Relaxed structures: Zn4Se3Te

In Zn4Se3Te, a fraction x of the Se atoms was replaced by S. Every composition used one cell of 8 atoms with 3 of these sites, and the atoms and the lattice relaxed.

Zn4Se3Te (Amm2), relaxed in r2SCAN+D3(BJ) (GPAW):
{"group": "Amm2", "cell": {"a": 4.057, "b": 8.109, "c": 11.45}, "sites": [["Se", "2a", 0, 0, 0.625], ["Se", "4e", 0.5, 0.2486, 0.3749], ["Te", "2a", 0, 0, 0.1253], ["Zn", "2b", 0.5, 0, 0.5012], ["Zn", "2b", 0.5, 0, 0.9896], ["Zn", "4d", 0, 0.2403, 0.7545]]}

Zn4Se3Te (Amm2), relaxed in optB88-vdW (SIESTA):
{"group": "Amm2", "cell": {"a": 4.172, "b": 8.34, "c": 11.786}, "sites": [["Se", "2a", 0, 0, 0.625], ["Se", "4e", 0.5, 0.2484, 0.3748], ["Te", "2a", 0, 0, 0.1254], ["Zn", "2b", 0.5, 0, 0.5013], ["Zn", "2b", 0.5, 0, 0.9894], ["Zn", "4d", 0, 0.2399, 0.7547]]}

Zn4Se2STe (Pm), relaxed in PBEsol (VASP):
{"group": "Pm", "cell": {"a": 6.949, "b": 4.021, "c": 6.953, "beta": 109.34}, "sites": [["S", "1b", 0.1253, 0.5, 0.3772], ["Se", "1a", 0.6255, 0, 0.3756], ["Se", "1b", 0.6246, 0.5, 0.8725], ["Te", "1a", 0.1241, 0, 0.8737], ["Zn", "1a", 0.0015, 0, 0.4796], ["Zn", "1a", 0.5145, 0, 0.005], ["Zn", "1b", 0.4897, 0.5, 0.4936], ["Zn", "1b", 0.9948, 0.5, 0.0228]]}

Zn4Se2STe (Pm), relaxed in r2SCAN+D3(BJ) (GPAW):
{"group": "Pm", "cell": {"a": 6.929, "b": 4.01, "c": 6.933, "beta": 109.32}, "sites": [["S", "1b", 0.1252, 0.5, 0.3768], ["Se", "1a", 0.6255, 0, 0.3757], ["Se", "1b", 0.6245, 0.5, 0.8726], ["Te", "1a", 0.1243, 0, 0.8738], ["Zn", "1a", 0.0016, 0, 0.4799], ["Zn", "1a", 0.5144, 0, 0.0052], ["Zn", "1b", 0.4898, 0.5, 0.4938], ["Zn", "1b", 0.9945, 0.5, 0.022]]}

Zn4Se2STe (Pm), relaxed in optB88-vdW (SIESTA):
{"group": "Pm", "cell": {"a": 7.131, "b": 4.118, "c": 7.136, "beta": 109.39}, "sites": [["S", "1b", 0.1253, 0.5, 0.3773], ["Se", "1a", 0.6254, 0, 0.3754], ["Se", "1b", 0.6249, 0.5, 0.8722], ["Te", "1a", 0.1242, 0, 0.8739], ["Zn", "1a", 0.0012, 0, 0.48], ["Zn", "1a", 0.5142, 0, 0.0048], ["Zn", "1b", 0.4895, 0.5, 0.4931], ["Zn", "1b", 0.9953, 0.5, 0.0233]]}

Zn4SeS2Te (Amm2), relaxed in optB88-vdW (SIESTA):
{"group": "Amm2", "cell": {"a": 4.067, "b": 8.132, "c": 11.49}, "sites": [["S", "4e", 0.5, 0.2487, 0.375], ["Se", "2a", 0, 0, 0.6252], ["Te", "2a", 0, 0, 0.125], ["Zn", "2b", 0.5, 0, 0.4953], ["Zn", "2b", 0.5, 0, 0.9824], ["Zn", "4d", 0, 0.241, 0.7611]]}

Zn4S3Te (Amm2), relaxed in PBEsol (VASP):
{"group": "Amm2", "cell": {"a": 3.924, "b": 7.848, "c": 11.066}, "sites": [["S", "2a", 0, 0, 0.6254], ["S", "4e", 0.5, 0.2474, 0.3747], ["Te", "2a", 0, 0, 0.1257], ["Zn", "2b", 0.5, 0, 0.5024], ["Zn", "2b", 0.5, 0, 0.9812], ["Zn", "4d", 0, 0.2335, 0.7579]]}

Zn4S3Te (Amm2), relaxed in r2SCAN+D3(BJ) (GPAW):
{"group": "Amm2", "cell": {"a": 3.916, "b": 7.833, "c": 11.038}, "sites": [["S", "2a", 0, 0, 0.6251], ["S", "4e", 0.5, 0.2479, 0.3748], ["Te", "2a", 0, 0, 0.1259], ["Zn", "2b", 0.5, 0, 0.5019], ["Zn", "2b", 0.5, 0, 0.982], ["Zn", "4d", 0, 0.2334, 0.7578]]}

Zn4S3Te (Amm2), relaxed in optB88-vdW (SIESTA):
{"group": "Amm2", "cell": {"a": 4.02, "b": 8.04, "c": 11.336}, "sites": [["S", "2a", 0, 0, 0.6253], ["S", "4e", 0.5, 0.2477, 0.3748], ["Te", "2a", 0, 0, 0.1257], ["Zn", "2b", 0.5, 0, 0.5024], ["Zn", "2b", 0.5, 0, 0.9818], ["Zn", "4d", 0, 0.2337, 0.7576]]}
